Crystal record: Pt3S2Se2Te2 (C2/m)

The starting structure is that of PtSe2 (P-3m1), with 1/3 of the Se replaced by S and 1/3 of the Se replaced by Te in one ordered arrangement.

Method
The geometry is from PBEsol (our DFT code, 420 eV cutoff) under symmetry constraints. Single-point runs followed with the hybrid HSE06 (our DFT code). Values from the machine-learned potential PET-MAD-S 1.6 follow a separate relaxation.

Computing times, on virtual CPUs of a shared Intel Xeon server
Method | k-points | One run
PBEsol (our DFT code) | 8×8×4 | 84 s on 2 CPUs
r2SCAN (VASP) | 8×8×4 | not given
HSE06 (our DFT code) | 8×8×4 | 2.9 min on 8 CPUs
PET-MAD-S 1.6 | n/a | under 1 s on 1 CPU
One run is the wall time to compute the 9-atom cell from scratch, at fixed geometry with those k-points, plus any analysis of its bands, orbitals and charges, which differs between methods.

The formation energy's elemental references include the S8 molecule. HSE06 tends to make a metal's bands too wide and its moments too large, so a GGA is often nearer to measurement. The density of states is a broadened average over interpolated bands, and can be 20% or more from the value at the Fermi level itself.

Structure
The crystal is monoclinic (C2/m). Its primitive cell in POSCAR format:
Pt3S2Se2Te2
1.0
6.1429 -1.8836 0.1005
6.1429 1.8836 0.1005
-1.713 0 8.524
S Se Te Pt
2 2 2 3
Direct
0.3777 0.3777 0.9336
0.6223 0.6223 0.0664
0.7047 0.7047 0.636
0.2953 0.2953 0.364
0.999 0.999 0.689
0.001 0.001 0.311
0 0 0
0.3455 0.3455 0.6565
0.6545 0.6545 0.3435

Stability
At 0 K, PBEsol finds no imaginary vibration at the zone centre.

Properties
Property | Method and value
Formation energy (eV/atom) | PBEsol gives −0.378, PET-MAD-S 1.6 gives −0.437
Volume per atom (Å³) | PBEsol gives 21.99, PET-MAD-S 1.6 gives 23.85
Bulk modulus (GPa) | PBEsol gives 47, PET-MAD-S 1.6 gives 30
Density of states at E_F (states/eV per atom) | PBEsol gives 0.26, HSE06 gives 0.13

It has no band gap in PBEsol, and the states at the Fermi level are mainly Te p and Pt d. It has none in HSE06 either. r2SCAN in our DFT code has no result, as it relaxes the parent to another structure.